Relaxed structures: Ir2Rh7

In Ir2Rh7, one Ir atom in 6 was replaced by Fe, Ni or Pt. All runs used one cell of 27 atoms, in which the atoms and the lattice relaxed.

Ir2Rh7 (P-31m), relaxed in PBEsol:
{"group": "P-31m", "cell": {"a": 4.642, "c": 6.567}, "sites": [["Ir", "2c", "1/3", "2/3", 0], ["Rh", "1a", 0, 0, 0], ["Rh", "6k", 0, 0.3349, 0.3328]]}

Fe substituting for Ir in Ir2Rh7 (P-31m), 1 in 6, spin-polarized, relaxed in r2SCAN:
{"group": "R32", "cell": {"a": 8.069, "c": 19.775}, "sites": [["Fe", "3b", 0, 0, 0.5], ["Ir", "6c", 0, 0, 0.1672], ["Ir", "9e", 0, 0.3331, 0.5], ["Rh", "9e", 0, 0.6687, 0.5], ["Rh", "18f", 0.1084, 0.2203, 0.3899], ["Rh", "18f", 0.1097, 0.221, 0.7222], ["Rh", "18f", 0.1103, 0.2225, 0.0561]]}

Fe substituting for Ir in Ir2Rh7 (P-31m), 1 in 6, spin-polarized, relaxed in PBEsol:
{"group": "R32", "cell": {"a": 8.021, "c": 19.659}, "sites": [["Fe", "3b", 0, 0, 0.5], ["Ir", "6c", 0, 0, 0.1671], ["Ir", "9e", 0, 0.3319, 0.5], ["Rh", "9e", 0, 0.6689, 0.5], ["Rh", "18f", 0.1088, 0.2202, 0.3898], ["Rh", "18f", 0.1098, 0.2212, 0.7223], ["Rh", "18f", 0.1103, 0.2222, 0.0559]]}

Ni substituting for Ir in Ir2Rh7 (P-31m), 1 in 6, relaxed in r2SCAN:
{"group": "R32", "cell": {"a": 8.057, "c": 19.748}, "sites": [["Ir", "6c", 0, 0, 0.3329], ["Ir", "9d", 0, 0.3341, 0], ["Ni", "3a", 0, 0, 0], ["Rh", "9d", 0, 0.6676, 0], ["Rh", "18f", 0.1091, 0.2213, 0.8895], ["Rh", "18f", 0.11, 0.2213, 0.2222], ["Rh", "18f", 0.1103, 0.2225, 0.5561]]}

Ni substituting for Ir in Ir2Rh7 (P-31m), 1 in 6, relaxed in PBEsol:
{"group": "R32", "cell": {"a": 8.018, "c": 19.649}, "sites": [["Ir", "6c", 0, 0, 0.333], ["Ir", "9d", 0, 0.3338, 0], ["Ni", "3a", 0, 0, 0], ["Rh", "9d", 0, 0.6675, 0], ["Rh", "18f", 0.1094, 0.2215, 0.8894], ["Rh", "18f", 0.1101, 0.2214, 0.2223], ["Rh", "18f", 0.1104, 0.2225, 0.556]]}

Pt substituting for Ir in Ir2Rh7 (P-31m), 1 in 6, relaxed in r2SCAN:
{"group": "R32", "cell": {"a": 8.089, "c": 19.814}, "sites": [["Ir", "6c", 0, 0, 0.1666], ["Ir", "9e", 0, 0.3374, 0.5], ["Pt", "3b", 0, 0, 0.5], ["Rh", "9e", 0, 0.6647, 0.5], ["Rh", "18f", 0.1095, 0.5534, 0.0549], ["Rh", "18f", 0.1101, 0.222, 0.0559], ["Rh", "18f", 0.1103, 0.2218, 0.7223]]}

Pt substituting for Ir in Ir2Rh7 (P-31m), 1 in 6, relaxed in PBEsol:
{"group": "R32", "cell": {"a": 8.049, "c": 19.715}, "sites": [["Ir", "6c", 0, 0, 0.1666], ["Ir", "9e", 0, 0.3369, 0.5], ["Pt", "3b", 0, 0, 0.5], ["Rh", "9e", 0, 0.6648, 0.5], ["Rh", "18f", 0.1096, 0.5537, 0.0549], ["Rh", "18f", 0.1102, 0.222, 0.0559], ["Rh", "18f", 0.1104, 0.2218, 0.7223]]}
